Ta2WNbSe8 (P3m1)

Ta2WNbSe8 was built from Ta2WMoSe8 (P3m1; itself made from MoSe2 by substitution) by replacing Mo by Nb.

How was it computed?
PBE+D3(BJ): plane-wave DFT (GPAW), gave the structure

Computing times, on virtual CPUs of a shared server
Method | k-points | One run
PBE+D3(BJ) (GPAW) | 11×11×1 | 1.7 min on 4 CPUs
r2SCAN (VASP) | 11×11×1 | not given
One run is the wall time to compute the 12-atom cell from scratch, at fixed geometry with those k-points, plus any analysis of its bands, orbitals and charges, which differs between methods.

The density of states is a broadened average over interpolated bands, and can be 20% or more from the value at the Fermi level itself. The orbitals' densities at the program's own Fermi level add up to more than the PBE+D3(BJ) density of states. Two such values in three are over 10% too low, and some by half.

Where are the atoms?
The crystal is trigonal (P3m1). Its primitive cell in extended XYZ format, in Å:
12
Lattice="1.6912 0 2.9293 1.6912 0 -2.9293 0 25.3821 0" pbc="T T T"
Se 1.691 11.236 0.976
Se 0 4.861 0
Se 1.691 7.841 0.976
Se 0 1.464 0
Se 1.691 23.884 0.976
Se 0 17.522 0
Se 1.691 20.494 0.976
Se 0 14.229 0
Nb 0 22.189 0
Ta 0 9.538 0
Ta 1.691 3.161 0.976
W 1.691 15.875 0.976

What does the calculation predict?
Property | PBE+D3(BJ)
Formation energy (eV/atom) | −0.750
Volume per atom (Å³) | 20.96
Density of states within 0.4 eV of E_F (states/eV per atom) | 0.53

It has no band gap in PBE+D3(BJ), and the states at the Fermi level are mainly Ta d, Nb d and Se p.